Relaxed structures: Pb2ZrTiO6

The amount of N in Pb2ZrTiO6 was varied, by putting it in place of one O atom (next to 2 Zr) in cells of 20 and 10 atoms. In each cell the atoms and the lattice relaxed.

N substituting for O (next to 2 Zr) in Pb2ZrTiO6 (Pmm2), 8.33% N, spin-polarized, relaxed in PBE (GPAW) (doubtful):
{"group": "Amm2", "cell": {"a": 8.0, "b": 8.225, "c": 8.727}, "sites": [["N", "2b", 0.5, 0, 0.7326], ["O", "2a", 0, 0, 0.247], ["O", "2a", 0, 0, 0.7483], ["O", "2b", 0.5, 0, 0.2385], ["O", "4d", 0, 0.2494, 0.4933], ["O", "4e", 0.5, 0.2414, 0.008], ["O", "8f", 0.2376, 0.245, 0.2423], ["Pb", "4c", 0.2397, 0, 0.5791], ["Pb", "4c", 0.2412, 0, 0.0654], ["Ti", "4d", 0, 0.2435, 0.2924], ["Zr", "4e", 0.5, 0.2457, 0.2842]]}

N substituting for O (next to 2 Zr) in Pb2ZrTiO6 (Pmm2), 16.7% N, spin-polarized, relaxed in PBE (GPAW) (doubtful):
10
Lattice="-4.1342 0 0 0 0 -4.3604 0 -8.004 0" pbc="T T T"
O -2.067 0 -4.31
Ti -2.067 0 -2.557
Zr -2.067 -4.002 -2.47
O 0 0 -2.164
O -2.067 -6.112 -2.113
O -2.067 -1.892 -2.113
N 0 -4.002 -1.997
Pb 0 -6.084 -0.652
Pb 0 -1.92 -0.652
O -2.067 -4.002 -0.071
